Relaxed structures: LaTe3

In a sheet of LaTe3, one Te atom in 24 (5-fold site) was replaced by P, S or Se. All runs used one cell of 32 atoms, in which the atoms and the in-plane lattice relaxed.

P substituting for Te (5-fold site) in a sheet of LaTe3, 1 in 24, relaxed in PBE (VASP):
32
Lattice="8.8248 0 0 0 8.8248 0 0 0 22.4459" pbc="T T F"
Te 1.098 2.206 6.448
Te 5.52 2.206 6.448
Te 3.309 4.417 6.448
Te 3.309 8.82 6.448
Te 7.722 -0.001 6.492
Te 7.722 4.413 6.492
Te 1.102 6.619 6.492
Te 5.516 6.619 6.492
La 1.193 0.09 9.132
La 5.426 0.09 9.132
La 1.193 4.323 9.132
La 5.426 4.323 9.132
P 3.309 2.206 9.851
Te 7.722 2.206 10.033
Te 3.309 6.619 10.033
Te 7.722 6.619 9.997
Te 1.102 4.414 12.45
Te 5.517 4.414 12.45
Te 1.102 8.823 12.45
Te 5.517 8.823 12.45
La 3.309 2.206 13.204
La 7.722 2.206 13.378
La 3.309 6.619 13.378
La 7.722 6.619 13.351
Te 3.309 0.012 15.955
Te 7.722 0.001 16.001
Te 1.115 2.206 15.955
Te 5.503 2.206 15.955
Te 3.309 4.4 15.955
Te 7.722 4.411 16.001
Te 1.104 6.619 16.001
Te 5.514 6.619 16.001

S substituting for Te (5-fold site) in a sheet of LaTe3, 1 in 24, relaxed in PBE (VASP):
32
Lattice="8.8265 0 0 0 8.8265 0 0 0 22.4459" pbc="T T F"
Te 1.101 2.207 6.444
Te 5.518 2.207 6.444
Te 3.31 4.415 6.444
Te 3.31 8.825 6.444
Te 7.723 0 6.513
Te 7.723 4.413 6.513
Te 1.104 6.62 6.513
Te 5.516 6.62 6.513
La 1.181 0.077 9.126
La 5.439 0.077 9.126
La 1.181 4.336 9.126
La 5.439 4.336 9.126
S 3.31 2.207 9.895
Te 7.723 2.207 10.026
Te 3.31 6.62 10.026
Te 7.723 6.62 9.981
Te 1.101 4.415 12.439
Te 5.519 4.415 12.439
Te 1.101 8.825 12.439
Te 5.519 8.825 12.439
La 3.31 2.207 13.218
La 7.723 2.207 13.382
La 3.31 6.62 13.382
La 7.723 6.62 13.351
Te 3.31 0.015 15.953
Te 7.723 0 15.994
Te 1.118 2.207 15.953
Te 5.502 2.207 15.953
Te 3.31 4.398 15.953
Te 7.723 4.414 15.994
Te 1.103 6.62 15.994
Te 5.517 6.62 15.994

Se substituting for Te (5-fold site) in a sheet of LaTe3, 1 in 24, relaxed in PBE (VASP):
32
Lattice="8.8388 0 0 0 8.8388 0 0 0 22.4459" pbc="T T F"
Te 1.104 2.21 6.444
Te 5.525 2.21 6.444
Te 3.315 4.42 6.444
Te 3.315 8.838 6.444
Te 7.734 0 6.488
Te 7.734 4.419 6.488
Te 1.105 6.629 6.488
Te 5.524 6.629 6.488
La 1.152 0.047 9.107
La 5.477 0.047 9.107
La 1.152 4.372 9.107
La 5.477 4.372 9.107
Se 3.315 2.21 9.94
Te 7.734 2.21 10.017
Te 3.315 6.629 10.017
Te 7.734 6.629 9.985
Te 1.103 4.422 12.441
Te 5.526 4.422 12.441
Te 1.103 8.837 12.441
Te 5.526 8.837 12.441
La 3.315 2.21 13.266
La 7.734 2.21 13.381
La 3.315 6.629 13.381
La 7.734 6.629 13.361
Te 3.315 0.011 15.969
Te 7.734 0 15.998
Te 1.116 2.21 15.969
Te 5.513 2.21 15.969
Te 3.315 4.408 15.969
Te 7.734 4.42 15.998
Te 1.105 6.629 15.998
Te 5.525 6.629 15.998
